Relaxed structures: NaMnCl3

In NaMnCl3, every Mn atom was replaced by Ni or Zn. Each began in the structure of NaMnCl3, and the atoms and the lattice relaxed within its symmetry.

NaMnCl3 (R-3), spin-polarized, relaxed in HISS (our DFT code):
{"group": "R-3", "cell": {"a": 6.614, "c": 18.674}, "sites": [["Cl", "18f", 0.0118, 0.6386, 0.9226], ["Mn", "6c", 0, 0, 0.3408], ["Na", "6c", 0, 0, 0.1456]]}

NaMnCl3 (R-3), spin-polarized, relaxed in LDA (SIESTA):
{"group": "R-3", "cell": {"a": 6.443, "c": 17.837}, "sites": [["Cl", "18f", 0.0094, 0.3779, 0.9205], ["Mn", "6c", 0, 0, 0.34], ["Na", "6c", 0, 0, 0.1426]]}

NaNiCl3 (R-3), spin-polarized, relaxed in PBEsol (our DFT code):
{"group": "R-3", "cell": {"a": 6.224, "c": 18.347}, "sites": [["Cl", "18f", 0.0047, 0.632, 0.9278], ["Na", "6c", 0, 0, 0.1482], ["Ni", "6c", 0, 0, 0.3355]]}

NaNiCl3 (R-3), spin-polarized, relaxed in r2SCAN (our DFT code):
{"group": "R-3", "cell": {"a": 6.298, "c": 18.439}, "sites": [["Cl", "18f", 0.0052, 0.6351, 0.9266], ["Na", "6c", 0, 0, 0.1489], ["Ni", "6c", 0, 0, 0.3359]]}

NaNiCl3 (R-3), spin-polarized, relaxed in HISS (our DFT code):
{"group": "R-3", "cell": {"a": 6.327, "c": 18.535}, "sites": [["Cl", "18f", 0.0063, 0.6341, 0.9267], ["Na", "6c", 0, 0, 0.1473], ["Ni", "6c", 0, 0, 0.3363]]}

NaZnCl3 (R-3), relaxed in PBEsol (our DFT code):
{"group": "R-3", "cell": {"a": 6.401, "c": 18.449}, "sites": [["Cl", "18f", 0.0075, 0.6324, 0.9247], ["Na", "6c", 0, 0, 0.1461], ["Zn", "6c", 0, 0, 0.3391]]}

NaZnCl3 (R-3), relaxed in r2SCAN (our DFT code):
{"group": "R-3", "cell": {"a": 6.424, "c": 18.501}, "sites": [["Cl", "18f", 0.0073, 0.3717, 0.9245], ["Na", "6c", 0, 0, 0.1477], ["Zn", "6c", 0, 0, 0.3399]]}

NaZnCl3 (R-3), relaxed in HISS (our DFT code):
{"group": "R-3", "cell": {"a": 6.436, "c": 18.557}, "sites": [["Cl", "18f", 0.0082, 0.6341, 0.925], ["Na", "6c", 0, 0, 0.1464], ["Zn", "6c", 0, 0, 0.341]]}

NaZnCl3 (R-3), relaxed in LDA (SIESTA):
{"group": "R-3", "cell": {"a": 6.345, "c": 17.821}, "sites": [["Cl", "18f", 0.0074, 0.377, 0.922], ["Na", "6c", 0, 0, 0.1434], ["Zn", "6c", 0, 0, 0.3385]]}

NaZnCl3 (R-3), held on the lattice of NaMnCl3, relaxed in HSE06 (our DFT code):
{"group": "R-3", "cell": {"a": 6.628, "c": 18.744}, "sites": [["Cl", "18f", 0.0088, 0.3794, 0.9254], ["Na", "6c", 0, 0, 0.1426], ["Zn", "6c", 0, 0, 0.3409]]}

NaZnCl3 (R-3), held on the lattice of NaMnCl3, relaxed in PBEsol (our DFT code):
{"group": "R-3", "cell": {"a": 6.522, "c": 18.499}, "sites": [["Cl", "18f", 0.0082, 0.6288, 0.925], ["Na", "6c", 0, 0, 0.1433], ["Zn", "6c", 0, 0, 0.3394]]}

NaZnCl3 (R-3), held on the lattice of NaMnCl3, relaxed in r2SCAN (our DFT code):
{"group": "R-3", "cell": {"a": 6.575, "c": 18.592}, "sites": [["Cl", "18f", 0.0082, 0.6312, 0.925], ["Na", "6c", 0, 0, 0.1447], ["Zn", "6c", 0, 0, 0.3404]]}

NaZnCl3 (R-3), held on the lattice of NaMnCl3, relaxed in HISS (our DFT code):
{"group": "R-3", "cell": {"a": 6.613, "c": 18.674}, "sites": [["Cl", "18f", 0.0087, 0.629, 0.9257], ["Na", "6c", 0, 0, 0.1427], ["Zn", "6c", 0, 0, 0.3419]]}
